Relaxed structures from a DFT study of Au on Si's site in SiO2 (P3221)

They can include metastable forms and reference structures, such as a clean host or a free molecule. Learned potentials proposed many of the starting structures, and made any amorphous part.

A periodic cell (AuO48Si23, charge +1, net moment 2 μB), relaxed in HSE06:
72
Lattice="-4.9196 -8.521 0 -9.8392 0 0 0 0 -10.8317" pbc="T T T"
Si -8.513 -6.292 -10.822
Si -10.958 -1.962 -10.773
O -12.018 -5.848 -10.325
O -4.676 -1.774 -10.235
O -7.137 -6 -10.055
O -9.531 -1.75 -10.024
O -7.081 -2.749 -9.884
O -9.629 -6.891 -9.803
O -2.187 -2.46 -9.684
O -4.621 -6.596 -9.631
Si -11.071 -6.51 -9.218
Si -8.467 -2.55 -9.13
Si -3.645 -2.199 -9.07
O -11.954 -7.905 -8.922
Si -6.061 -6.401 -8.938
O -9.077 -3.906 -8.528
O -6.5 -7.792 -8.262
O -4.137 -3.545 -8.338
O -3.557 -1.023 -7.973
O -10.906 -5.601 -7.902
O -5.983 -5.279 -7.77
O -8.058 -1.749 -7.737
Si -9.989 -4.415 -7.288
Si -7.492 -8.52 -7.222
Si -5.074 -4.099 -7.161
Au -7.626 -0.002 -7.214
O -12.876 -6.757 -6.678
O -10.899 -3.232 -6.683
O -8.484 -7.496 -6.478
O -5.985 -2.908 -6.548
O -1.587 -0.723 -6.173
O -9.064 -4.974 -6.102
O -4.172 -4.624 -5.919
Si -10.982 -2.118 -5.508
O -7.045 -0.622 -5.507
Si -8.571 -6.323 -5.378
Si -3.542 -5.96 -5.303
Si -6.154 -2.014 -5.224
O -7.111 -6.068 -4.765
O -9.548 -1.929 -4.805
O -4.715 -1.629 -4.637
O -12.01 -5.745 -4.529
O -4.614 -6.784 -4.444
O -2.225 -2.527 -4.398
O -9.606 -6.75 -4.217
O -7.101 -2.684 -4.121
Si -6.037 -6.563 -3.681
Si -8.589 -2.338 -3.574
Si -3.594 -2.225 -3.622
Si -11.008 -6.474 -3.481
O -4.087 -3.646 -3.054
O -6.473 -7.951 -3.003
O -11.609 -7.862 -2.944
O -9.094 -3.703 -2.908
O -5.925 -5.435 -2.545
O -8.541 -1.137 -2.495
O -3.397 -1.172 -2.418
O -10.892 -5.465 -2.241
Si -5.052 -4.246 -1.917
Si -7.399 -8.518 -1.806
Si -7.623 -0.003 -1.806
Si -9.969 -4.275 -1.691
O -5.983 -3.068 -1.357
O -8.318 -7.34 -1.199
O -13.464 -7.391 -1.118
O -10.855 -3.086 -1.084
O -4.179 -4.828 -0.702
O -6.686 -0.661 -0.669
O -1.559 -0.569 -0.608
O -9.007 -4.866 -0.547
Si -6.088 -2.047 -0.122
Si -3.669 -6.191 -0.037

A periodic cell (AuO48Si23, net moment 1 μB), relaxed in HSE06:
72
Lattice="-4.9196 -8.521 0 -9.8392 0 0 0 0 -10.8317" pbc="T T T"
Si -8.522 -6.307 -10.806
Si -10.934 -1.971 -10.759
O -12.012 -5.837 -10.311
O -4.676 -1.788 -10.233
O -7.15 -6.011 -10.032
O -9.518 -1.761 -10.013
O -7.098 -2.756 -9.896
O -9.649 -6.914 -9.813
O -2.186 -2.458 -9.685
O -4.631 -6.59 -9.646
Si -11.092 -6.541 -9.193
Si -8.454 -2.54 -9.067
Si -3.643 -2.204 -9.067
O -11.958 -7.92 -8.906
Si -6.054 -6.392 -8.925
O -9.095 -3.936 -8.569
O -6.492 -7.788 -8.257
O -4.126 -3.546 -8.33
O -3.546 -1.02 -7.978
O -10.879 -5.621 -7.899
O -5.976 -5.266 -7.765
O -8.101 -1.82 -7.683
Si -9.978 -4.424 -7.308
Au -12.647 -8.519 -7.22
Si -7.483 -8.519 -7.221
Si -5.061 -4.091 -7.138
O -12.99 -6.689 -6.749
O -10.893 -3.246 -6.686
O -5.963 -2.893 -6.551
O -8.471 -7.497 -6.473
O -1.58 -0.729 -6.178
O -9.052 -4.971 -6.111
O -4.186 -4.585 -5.875
Si -10.977 -2.128 -5.519
O -7.047 -0.602 -5.532
Si -8.572 -6.317 -5.38
Si -3.536 -5.975 -5.371
Si -6.177 -1.979 -5.252
O -7.116 -6.069 -4.756
O -9.558 -1.935 -4.792
O -4.735 -1.606 -4.631
O -12.037 -5.747 -4.518
O -4.607 -6.767 -4.444
O -2.239 -2.517 -4.417
O -9.611 -6.736 -4.221
O -7.095 -2.69 -4.136
Si -6.017 -6.553 -3.689
Si -8.574 -2.337 -3.58
Si -3.606 -2.212 -3.639
Si -11.025 -6.463 -3.497
O -6.456 -7.938 -2.995
O -4.08 -3.627 -3.044
O -11.59 -7.859 -2.937
O -9.089 -3.693 -2.9
O -5.927 -5.423 -2.549
O -8.524 -1.133 -2.501
O -3.382 -1.162 -2.432
O -10.888 -5.462 -2.246
Si -5.046 -4.242 -1.92
Si -7.605 -0.003 -1.805
Si -2.461 0.001 -1.806
Si -9.962 -4.282 -1.689
O -5.979 -3.07 -1.353
O -8.301 -7.353 -1.184
O -13.445 -7.394 -1.109
O -10.848 -3.099 -1.07
O -4.173 -4.835 -0.711
O -6.667 -0.665 -0.675
O -8.995 -4.887 -0.559
O -1.542 -0.585 -0.614
Si -6.099 -2.058 -0.109
Si -3.653 -6.19 -0.031

A periodic cell (AuO48Si23, charge -1), relaxed in HSE06:
72
Lattice="-4.9196 -8.521 0 -9.8392 0 0 0 0 -10.8317" pbc="T T T"
Si -8.574 -6.337 -10.788
Si -10.915 -1.956 -10.75
O -12.01 -5.735 -10.311
O -4.678 -1.831 -10.224
O -7.236 -6.02 -9.966
O -9.503 -1.743 -10.014
O -9.725 -6.989 -9.871
O -7.114 -2.787 -9.921
O -4.688 -6.496 -9.694
O -2.174 -2.446 -9.684
Si -11.174 -6.611 -9.224
Si -8.444 -2.527 -9.052
Si -3.629 -2.199 -9.059
O -12.127 -7.892 -9.038
Si -6.07 -6.335 -8.908
O -9.137 -3.926 -8.605
O -4.077 -3.521 -8.271
O -6.452 -7.73 -8.203
O -3.517 -0.972 -8.024
O -10.84 -5.705 -7.921
O -5.99 -5.184 -7.773
O -8.044 -1.836 -7.69
Si -9.98 -4.478 -7.348
Au -7.627 -0.002 -7.223
Si -2.524 0 -7.219
Si -5.057 -4.044 -7.096
O -12.982 -6.695 -6.759
O -10.906 -3.329 -6.676
O -5.91 -2.814 -6.518
O -8.441 -7.549 -6.419
O -9.003 -5.002 -6.171
O -1.537 -0.789 -6.229
O -4.218 -4.602 -5.839
Si -10.985 -2.186 -5.534
Si -8.548 -6.322 -5.383
Si -3.527 -6.002 -5.394
O -7.194 -0.626 -5.408
Si -6.243 -1.908 -5.216
O -7.089 -6.075 -4.766
O -9.599 -2.028 -4.752
O -4.794 -1.534 -4.567
O -12.027 -5.749 -4.538
O -2.305 -2.509 -4.472
O -4.582 -6.778 -4.42
O -9.589 -6.688 -4.21
O -7.082 -2.783 -4.131
Si -5.997 -6.561 -3.692
Si -3.644 -2.19 -3.652
Si -8.539 -2.353 -3.584
Si -11.018 -6.438 -3.505
O -4.108 -3.615 -3.076
O -6.452 -7.946 -3.002
O -11.545 -7.824 -2.899
O -9.033 -3.687 -2.835
O -5.93 -5.44 -2.542
O -8.491 -1.115 -2.534
O -3.353 -1.179 -2.421
O -10.907 -5.407 -2.277
Si -5.044 -4.248 -1.941
Si -12.499 -8.518 -1.805
Si -2.448 0.001 -1.803
Si -9.963 -4.268 -1.673
O -5.978 -3.096 -1.348
O -8.282 -7.349 -1.186
O -13.414 -7.398 -1.084
O -10.843 -3.072 -1.072
O -4.127 -4.83 -0.77
O -6.638 -0.693 -0.703
O -1.529 -0.568 -0.604
O -9.039 -4.914 -0.536
Si -6.102 -2.081 -0.108
Si -3.628 -6.165 -0.028

A periodic cell (AuO48Si23, charge -2, net moment 1 μB), relaxed in HSE06:
72
Lattice="-4.9196 -8.521 0 -9.8392 0 0 0 0 -10.8317" pbc="T T T"
Si -8.505 -6.297 -10.791
Si -13.407 -6.239 -10.792
Si -6.16 -2.077 -10.804
Si -10.928 -2.005 -10.809
O -11.942 -6.027 -10.194
O -4.697 -1.812 -10.19
O -7.12 -5.938 -10.053
O -9.537 -1.809 -10.048
O -9.531 -6.924 -9.752
O -2.211 -2.515 -9.779
O -7.154 -2.694 -9.709
O -4.65 -6.521 -9.64
Si -11.033 -6.855 -9.084
Si -3.619 -2.203 -9.067
Si -8.584 -2.574 -8.957
Si -6.046 -6.281 -8.895
O -11.593 -8.278 -8.805
O -9.233 -4.048 -8.674
O -4.04 -3.518 -8.254
O -6.469 -7.667 -8.192
O -3.44 -0.969 -8.061
O -10.875 -5.826 -7.814
O -6.023 -5.097 -7.794
O -8.56 -1.935 -7.524
Si -10.014 -4.565 -7.349
Au -8.331 -0.008 -7.212
Si -2.49 -0.004 -7.214
Si -5.086 -3.963 -7.095
O -13.493 -6.602 -6.905
O -10.946 -3.429 -6.647
O -5.941 -2.696 -6.632
O -8.359 -7.565 -6.361
O -8.965 -5.015 -6.195
O -1.539 -0.858 -6.243
O -4.303 -4.475 -5.77
O -6.686 -0.26 -5.619
Si -3.662 -5.951 -5.477
Si -10.962 -2.249 -5.543
Si -8.535 -6.32 -5.37
Si -6.11 -1.681 -5.354
O -9.565 -2.022 -4.798
O -7.125 -6 -4.665
O -12.066 -5.836 -4.735
O -4.612 -1.603 -4.678
O -4.612 -6.7 -4.374
O -2.199 -2.587 -4.385
O -7.016 -2.524 -4.253
O -9.608 -6.698 -4.237
Si -8.476 -2.294 -3.65
Si -6.009 -6.505 -3.624
Si -11.074 -6.436 -3.628
Si -3.581 -2.227 -3.643
O -6.444 -7.919 -2.985
O -4.126 -3.573 -2.954
O -11.577 -7.747 -2.852
O -8.89 -3.654 -2.881
O -8.521 -1.064 -2.589
O -10.924 -5.287 -2.494
O -5.894 -5.437 -2.428
O -3.341 -1.162 -2.441
Si -12.519 -8.519 -1.805
Si -7.361 -8.518 -1.803
Si -9.917 -4.256 -1.801
Si -4.999 -4.259 -1.8
O -8.266 -7.358 -1.166
O -10.802 -3.07 -1.175
O -5.997 -3.213 -1.117
O -13.458 -7.455 -1.037
O -3.984 -4.869 -0.711
O -6.675 -0.765 -0.74
O -9.058 -4.952 -0.643
O -1.524 -0.592 -0.618

A periodic cell (AuO48Si23, charge -3), relaxed in HSE06:
72
Lattice="-4.9196 -8.521 0 -9.8392 0 0 0 0 -10.8317" pbc="T T T"
Si -13.422 -6.244 -10.803
Si -6.165 -1.93 -10.68
O -9.534 -1.907 -10.258
O -11.963 -6.071 -10.174
O -7.109 -5.937 -10.183
O -4.657 -1.687 -10.153
O -9.507 -6.802 -9.743
O -4.688 -6.596 -9.7
O -2.219 -2.52 -9.745
O -7.165 -2.491 -9.568
Si -10.994 -6.813 -9.05
Si -6.103 -6.38 -8.992
Si -3.632 -2.204 -9.034
O -11.266 -8.358 -8.855
Si -8.681 -2.413 -8.928
O -9.16 -3.976 -8.663
O -6.573 -7.785 -8.37
O -4.152 -3.557 -8.351
O -6.062 -5.231 -7.864
O -3.45 -1.071 -7.924
O -10.808 -5.748 -7.816
Au -12.806 -7.979 -7.591
O -8.977 -1.647 -7.626
Si -9.938 -4.488 -7.346
Si -5.12 -4.103 -7.165
Si -2.464 -0.029 -7.21
O -10.919 -3.426 -6.605
O -6.022 -2.92 -6.582
O -8.264 -7.476 -6.416
O -4.367 -7.339 -6.293
O -8.885 -4.95 -6.193
O -1.584 -0.839 -6.153
O -4.188 -4.729 -6.011
O -6.489 -0.362 -5.558
Si -10.872 -2.212 -5.539
Si -8.458 -6.268 -5.391
Si -3.787 -6.196 -5.399
Si -6.036 -1.812 -5.348
O -12.068 -6.073 -4.919
O -9.45 -1.975 -4.851
O -4.474 -1.892 -4.83
O -7.074 -5.947 -4.628
O -9.554 -6.69 -4.297
O -2.042 -2.617 -4.302
O -6.937 -2.581 -4.168
O -4.532 -6.336 -3.944
Si -11.059 -6.503 -3.756
Si -8.421 -2.267 -3.662
Si -3.49 -2.299 -3.664
Si -6.042 -6.343 -3.457
O -11.492 -7.761 -2.858
O -6.437 -7.798 -2.889
O -8.957 -3.582 -2.891
O -4.105 -3.545 -2.845
O -10.967 -5.275 -2.681
O -3.37 -1.089 -2.585
O -8.477 -1.031 -2.608
O -6.104 -5.254 -2.27
Si -10.015 -4.257 -1.895
Si -12.484 -8.48 -1.828
Si -7.419 -8.503 -1.829
Si -5.048 -4.167 -1.698
O -8.369 -7.387 -1.182
O -10.984 -3.156 -1.223
O -13.442 -7.403 -1.103
O -5.978 -3.097 -0.969
O -9.135 -4.959 -0.751
O -4.022 -4.852 -0.659
O -6.672 -0.672 -0.709
O -1.623 -0.655 -0.661
Si -8.537 -6.259 -0.026
Si -10.992 -2.065 -0.033

A periodic cell (AuO48Si23, charge -4, net moment 1 μB), relaxed in HSE06:
72
Lattice="-4.9196 -8.521 0 -9.8392 0 0 0 0 -10.8317" pbc="T T T"
Si -8.65 -6.267 -10.662
O -12.001 -6.067 -10.19
O -9.647 -1.928 -10.123
O -7.209 -5.925 -10.027
O -2.348 -2.534 -9.795
O -4.825 -1.542 -9.806
O -4.709 -6.427 -9.719
O -7.152 -2.536 -9.695
O -9.606 -6.75 -9.47
Si -8.576 -2.387 -8.963
Si -11.151 -6.642 -8.911
Si -6.086 -6.326 -8.931
Si -3.684 -2.185 -8.947
O -9.092 -3.877 -8.469
O -6.501 -7.758 -8.314
O -4.09 -3.573 -8.235
Au -12.244 -8.311 -7.908
O -11.098 -5.391 -7.85
O -6.043 -5.222 -7.759
O -3.278 -1.139 -7.777
O -8.652 -1.455 -7.709
Si -10.063 -4.324 -7.27
Si -7.328 -8.485 -7.141
Si -5.078 -4.104 -7.077
O -13.744 -7.11 -6.715
O -10.95 -3.127 -6.643
O -6.006 -2.927 -6.524
O -8.297 -7.407 -6.446
O -9.199 -4.985 -6.07
O -1.45 -0.586 -6.011
O -4.196 -4.679 -5.858
O -6.461 -0.354 -5.83
Si -10.846 -2.036 -5.454
Si -3.748 -6.217 -5.449
Si -6.05 -1.769 -5.354
Si -8.628 -6.292 -5.338
O -9.392 -2.053 -4.85
O -4.504 -1.726 -4.779
O -12.14 -6.121 -4.704
O -7.268 -5.867 -4.589
O -9.655 -6.872 -4.255
O -2.051 -2.429 -4.27
O -4.77 -6.591 -4.217
O -6.95 -2.425 -4.151
Si -11.112 -6.62 -3.568
Si -3.512 -2.188 -3.634
Si -6.152 -6.29 -3.502
Si -8.425 -2.162 -3.534
O -4.014 -3.539 -2.943
O -6.631 -7.641 -2.771
O -8.967 -3.546 -2.833
O -8.653 -0.767 -2.79
O -11.525 -7.87 -2.692
O -10.879 -5.332 -2.594
O -3.435 -1.044 -2.486
O -6.048 -5.101 -2.414
Si -9.987 -4.251 -1.824
Si -7.509 -8.451 -1.704
Si -4.841 -4.236 -1.745
Si -7.462 -0.321 -1.6
O -7.229 -1.97 -1.388
O -10.99 -3.151 -1.194
O -3.826 -5.297 -1.102
O -8.474 -7.428 -0.939
O -13.476 -7.855 -0.793
O -9.193 -4.967 -0.608
O -5.285 -3.215 -0.633
O -1.636 -0.637 -0.624
O -6.287 -0.237 -0.33
Si -13.408 -6.464 -0.031
Si -1.215 -2.066 0.001
Si -6.156 -1.876 -0.034

A periodic cell (AuO48Si23, charge -5), relaxed in HSE06:
72
Lattice="-4.9196 -8.521 0 -9.8392 0 0 0 0 -10.8317" pbc="T T T"
Si -11.025 -2.088 -10.816
Si -8.611 -6.283 -10.665
O -11.924 -6.034 -10.272
O -7.156 -5.934 -10.055
O -9.62 -1.929 -10.115
O -2.324 -2.521 -9.771
O -4.79 -1.528 -9.826
O -4.656 -6.402 -9.702
O -7.115 -2.537 -9.696
O -9.561 -6.738 -9.477
Si -11.144 -6.687 -8.946
Si -6.041 -6.303 -8.927
Si -8.53 -2.361 -8.949
Si -3.669 -2.155 -8.937
O -9.042 -3.869 -8.493
O -6.483 -7.732 -8.32
O -4.086 -3.526 -8.2
Au -12.214 -8.337 -7.963
O -11.085 -5.361 -7.934
O -6.051 -5.16 -7.79
O -3.259 -1.095 -7.785
O -8.634 -1.463 -7.679
Si -10.048 -4.329 -7.328
Si -7.286 -8.464 -7.139
Si -5.098 -4.058 -7.062
O -10.933 -3.137 -6.675
O -4.208 -7.108 -6.59
O -6.032 -2.875 -6.523
O -8.248 -7.398 -6.421
O -9.189 -4.986 -6.113
O -1.447 -0.612 -6.007
O -4.233 -4.62 -5.827
O -6.572 -0.337 -5.639
Si -10.84 -2.066 -5.474
Si -3.85 -6.188 -5.416
Si -8.633 -6.274 -5.346
Si -6.098 -1.759 -5.304
O -12.186 -6.097 -4.754
O -9.397 -2.088 -4.849
O -4.528 -1.74 -4.766
O -7.298 -5.841 -4.55
O -9.689 -6.852 -4.294
O -2.064 -2.473 -4.304
O -4.757 -6.446 -4.061
O -6.957 -2.515 -4.116
Si -3.518 -2.226 -3.651
Si -11.163 -6.622 -3.629
Si -8.433 -2.192 -3.531
Si -6.194 -6.245 -3.443
O -4.027 -3.572 -2.951
O -6.643 -7.637 -2.769
O -8.998 -3.565 -2.836
O -8.662 -0.784 -2.812
O -11.569 -7.859 -2.737
O -10.91 -5.344 -2.625
O -3.4 -1.083 -2.499
O -6.136 -5.069 -2.337
Si -10.003 -4.294 -1.83
Si -7.492 -8.484 -1.707
Si -4.854 -4.254 -1.74
Si -7.453 -0.338 -1.631
O -7.283 -1.991 -1.345
O -10.986 -3.199 -1.157
O -3.861 -5.339 -1.112
O -8.443 -7.469 -0.923
O -13.43 -7.884 -0.766
O -9.16 -5.012 -0.656
O -5.249 -3.194 -0.653
O -1.599 -0.673 -0.648
O -6.183 -0.262 -0.464
Si -13.355 -6.478 -0.02
Si -6.131 -1.876 -0.042

A periodic cell (AuO48Si23, charge +3, net moment 2 μB), relaxed in DD-RSH-CAM:
72
Lattice="-4.9196 -8.521 0 -9.8392 0 0 0 0 -10.8317" pbc="T T T"
Si -3.829 -6.455 -10.754
Si -10.881 -2.071 -10.738
O -12.225 -6.084 -10.18
O -9.564 -5.842 -10.172
O -4.643 -1.915 -10.215
O -7.026 -5.844 -10.146
O -7.084 -2.705 -9.904
O -9.537 -1.728 -9.916
O -2.15 -2.529 -9.686
O -4.755 -6.722 -9.49
Si -10.893 -6.015 -9.405
Si -8.421 -2.477 -9.121
Si -3.591 -2.276 -9.08
O -10.514 -7.631 -8.989
Si -6.158 -6.281 -8.877
O -8.901 -3.662 -8.222
O -4.036 -3.545 -8.244
O -6.888 -7.49 -8.126
O -10.963 -5.197 -8.06
O -3.571 -1.02 -8.078
O -7.536 -0.281 -8.105
O -5.969 -5.147 -7.77
O -7.938 -1.415 -7.784
Si -7.679 -8.496 -7.222
Au -10.812 -8.245 -7.174
Si -10.001 -4.234 -7.205
Si -5.042 -4.034 -7.115
O -5.91 -2.806 -6.56
O -8.964 -7.681 -6.462
O -10.824 -3.06 -6.546
O -9.246 -5.116 -6.123
O -1.894 -0.653 -6.1
O -4.195 -4.561 -5.853
O -6.524 -0.428 -5.571
Si -1.261 -1.958 -5.424
Si -8.841 -6.415 -5.334
Si -6.178 -1.959 -5.226
O -7.351 -6.36 -4.816
O -9.751 -1.509 -4.729
Si -3.841 -5.262 -4.496
O -12.182 -5.694 -4.371
O -7.372 -2.563 -4.389
O -2.314 -2.569 -4.373
O -4.845 -1.904 -4.365
O -9.856 -6.798 -4.204
O -4.808 -6.484 -4.206
Si -8.751 -2.186 -3.684
Si -6.3 -6.614 -3.632
Si -3.624 -2.375 -3.52
Si -11.176 -6.456 -3.374
O -4.109 -4.052 -3.194
O -9.458 -3.536 -3.231
O -6.646 -7.999 -2.938
O -11.817 -7.776 -2.808
O -6.27 -5.421 -2.553
O -8.504 -1.258 -2.419
O -3.389 -1.408 -2.283
O -10.826 -5.474 -2.176
Si -5.185 -4.485 -1.89
Si -9.829 -4.268 -1.877
Si -7.654 -0.117 -1.711
Si -2.519 -0.15 -1.716
O -5.782 -3.135 -1.364
O -8.467 -4.85 -1.276
O -8.269 -7.502 -0.987
O -13.558 -7.722 -0.858
O -10.573 -3.289 -0.868
O -4.308 -5.208 -0.805
O -6.582 -0.766 -0.717
O -1.504 -0.763 -0.663
Si -8.278 -6.067 -0.268
Si -6.015 -2.123 -0.144

A periodic cell (AuO48Si23, charge +2, net moment 1 μB), relaxed in DD-RSH-CAM:
72
Lattice="-4.9196 -8.521 0 -9.8392 0 0 0 0 -10.8317" pbc="T T T"
Si -3.781 -6.469 -10.71
Si -10.886 -2.079 -10.733
O -9.694 -5.73 -10.341
O -4.612 -1.913 -10.224
O -12.219 -6.145 -10.071
O -7.118 -5.838 -10.132
O -7.067 -2.686 -9.913
O -9.532 -1.735 -9.931
O -2.144 -2.539 -9.673
O -4.812 -6.721 -9.524
Si -10.825 -6.151 -9.336
Si -8.397 -2.441 -9.115
Si -3.59 -2.296 -9.068
Si -6.208 -6.289 -8.898
O -10.292 -7.561 -8.842
O -4.083 -3.573 -8.267
O -8.856 -3.621 -8.201
O -6.906 -7.514 -8.143
O -10.933 -5.149 -8.085
O -7.525 -0.211 -8.136
O -3.555 -1.091 -8.019
O -6.005 -5.17 -7.771
O -7.907 -1.366 -7.825
Si -7.7 -8.502 -7.223
Au -10.819 -8.217 -7.157
Si -9.98 -4.224 -7.224
Si -5.075 -4.053 -7.121
O -10.799 -3.048 -6.544
O -5.937 -2.838 -6.543
O -8.95 -7.684 -6.435
O -9.225 -5.105 -6.129
O -1.87 -0.625 -6.106
O -4.211 -4.58 -5.863
O -6.583 -0.456 -5.547
Si -1.251 -1.939 -5.438
Si -8.84 -6.408 -5.337
Si -6.216 -1.957 -5.225
O -7.358 -6.35 -4.783
O -9.751 -1.491 -4.723
Si -3.854 -5.267 -4.505
O -12.194 -5.7 -4.394
O -7.383 -2.611 -4.374
O -2.326 -2.55 -4.404
O -4.87 -1.927 -4.362
O -9.864 -6.786 -4.207
O -4.813 -6.494 -4.215
Si -8.755 -2.189 -3.686
Si -6.297 -6.614 -3.612
Si -3.63 -2.373 -3.539
Si -11.187 -6.451 -3.388
O -4.094 -4.056 -3.203
O -9.497 -3.52 -3.237
O -6.643 -7.999 -2.921
O -11.833 -7.763 -2.81
O -6.231 -5.435 -2.527
O -8.498 -1.254 -2.424
O -3.391 -1.404 -2.301
O -10.856 -5.456 -2.2
Si -5.135 -4.509 -1.871
Si -9.84 -4.269 -1.881
Si -7.646 -0.118 -1.71
Si -2.537 -0.144 -1.704
O -8.452 -4.861 -1.352
O -5.74 -3.163 -1.342
O -8.3 -7.497 -0.998
O -10.58 -3.265 -0.896
O -13.537 -7.737 -0.832
O -4.241 -5.226 -0.799
O -6.546 -0.781 -0.761
O -1.534 -0.767 -0.645
Si -8.354 -6.049 -0.285
Si -5.987 -2.121 -0.145

A periodic cell (AuO48Si23, charge +1, net moment 2 μB), relaxed in DD-RSH-CAM:
72
Lattice="-4.9196 -8.521 0 -9.8392 0 0 0 0 -10.8317" pbc="T T T"
Si -10.962 -2.004 -10.741
O -12.1 -5.823 -10.332
O -4.791 -1.758 -10.165
O -7.154 -6.101 -10.015
O -7.208 -2.741 -10.044
O -9.68 -6.87 -9.904
O -9.607 -1.728 -9.937
O -4.633 -6.618 -9.666
O -2.283 -2.417 -9.74
Si -11.049 -6.382 -9.312
Si -8.457 -2.47 -9.109
Si -3.688 -2.124 -9.075
O -11.977 -7.791 -8.93
Si -6.039 -6.398 -8.932
O -9.055 -3.829 -8.517
O -4.136 -3.412 -8.259
O -6.445 -7.713 -8.15
O -3.517 -0.904 -8.069
O -10.863 -5.528 -8.009
O -5.911 -5.22 -7.862
O -7.931 -1.704 -7.819
Si -9.932 -4.404 -7.322
Si -5.07 -4.066 -7.163
Au -7.493 -0.019 -7.17
Si -2.526 -0.002 -7.213
O -10.849 -3.315 -6.624
O -6 -2.992 -6.46
O -8.43 -7.585 -6.385
O -12.578 -6.759 -6.403
O -1.56 -0.821 -6.258
O -9.027 -5.081 -6.212
O -4.14 -4.687 -6.006
Si -11.004 -2.169 -5.517
O -7.18 -0.766 -5.491
Si -8.583 -6.36 -5.384
Si -3.546 -5.883 -5.192
Si -6.265 -2.066 -5.192
O -7.17 -6.088 -4.72
O -9.643 -1.975 -4.726
O -4.843 -1.68 -4.577
O -2.343 -2.524 -4.516
O -4.658 -6.693 -4.43
O -12.058 -5.673 -4.386
O -9.678 -6.702 -4.275
O -7.173 -2.785 -4.106
Si -6.07 -6.513 -3.664
Si -3.647 -2.223 -3.666
Si -8.613 -2.34 -3.566
Si -11.003 -6.448 -3.44
O -6.441 -7.886 -2.963
O -4.061 -3.638 -3.045
O -11.617 -7.816 -2.935
O -9.143 -3.643 -2.84
O -5.954 -5.355 -2.589
O -3.35 -1.151 -2.524
O -8.498 -1.115 -2.542
O -10.806 -5.498 -2.192
Si -5.053 -4.221 -1.944
Si -7.61 -0.001 -1.832
Si -2.435 -0.042 -1.84
Si -9.913 -4.306 -1.639
O -5.904 -3.023 -1.369
O -8.26 -7.438 -1.157
O -13.438 -7.411 -1.117
O -10.8 -3.218 -0.918
O -4.24 -4.887 -0.754
O -6.681 -0.658 -0.716
O -1.52 -0.689 -0.712
O -8.891 -4.944 -0.605
Si -3.712 -6.21 -0.079
Si -6.132 -2.041 -0.147
Si -8.472 -6.353 -0.018

A periodic cell (AuO48Si23, net moment 1 μB), relaxed in DD-RSH-CAM:
72
Lattice="-4.9196 -8.521 0 -9.8392 0 0 0 0 -10.8317" pbc="T T T"
Si -8.523 -6.338 -10.791
Si -10.949 -2.009 -10.756
O -12.064 -5.855 -10.285
O -4.772 -1.802 -10.158
O -7.212 -6.034 -9.952
O -7.2 -2.764 -9.993
O -9.704 -6.888 -9.856
O -9.593 -1.772 -9.948
O -2.265 -2.434 -9.753
O -4.689 -6.556 -9.695
Si -11.111 -6.524 -9.208
Si -8.474 -2.523 -9.075
Si -3.665 -2.154 -9.067
O -11.979 -7.88 -8.886
Si -6.057 -6.351 -8.911
O -9.097 -3.897 -8.543
O -6.449 -7.697 -8.163
O -4.092 -3.447 -8.248
O -3.49 -0.931 -8.063
O -10.868 -5.604 -7.943
O -5.917 -5.194 -7.817
O -8.015 -1.781 -7.76
Si -9.953 -4.453 -7.32
Si -7.434 -8.519 -7.221
Au -7.692 -0.001 -7.224
Si -5.034 -4.062 -7.126
O -12.912 -6.735 -6.668
O -10.838 -3.32 -6.63
O -5.95 -2.91 -6.505
O -8.415 -7.585 -6.388
O -1.539 -0.821 -6.271
O -9.016 -5.069 -6.195
O -4.182 -4.621 -5.902
O -7.061 -0.636 -5.555
Si -10.98 -2.169 -5.531
Si -8.595 -6.366 -5.379
Si -3.558 -5.991 -5.363
Si -6.195 -1.994 -5.237
O -7.199 -6.093 -4.685
O -9.614 -1.967 -4.744
O -4.788 -1.633 -4.588
O -4.685 -6.752 -4.509
O -2.297 -2.491 -4.492
O -12.137 -5.747 -4.426
O -9.709 -6.721 -4.297
O -7.146 -2.669 -4.163
Si -6.035 -6.514 -3.69
Si -3.606 -2.182 -3.653
Si -8.591 -2.316 -3.573
Si -11.057 -6.442 -3.493
O -4.034 -3.561 -2.998
O -6.419 -7.856 -2.925
O -11.594 -7.813 -2.893
O -9.066 -3.633 -2.836
O -5.88 -5.343 -2.628
O -8.499 -1.093 -2.546
O -3.325 -1.101 -2.512
O -10.822 -5.442 -2.285
Si -5.001 -4.226 -1.934
Si -7.594 -0.004 -1.805
Si -2.416 0.001 -1.806
Si -9.917 -4.298 -1.677
O -5.909 -3.09 -1.317
O -13.419 -7.437 -1.062
O -8.242 -7.414 -1.103
O -10.799 -3.177 -0.991
O -4.149 -4.897 -0.779
O -6.67 -0.714 -0.719
O -1.505 -0.667 -0.685
O -8.951 -4.955 -0.607
Si -6.13 -2.08 -0.113
Si -3.671 -6.211 -0.039
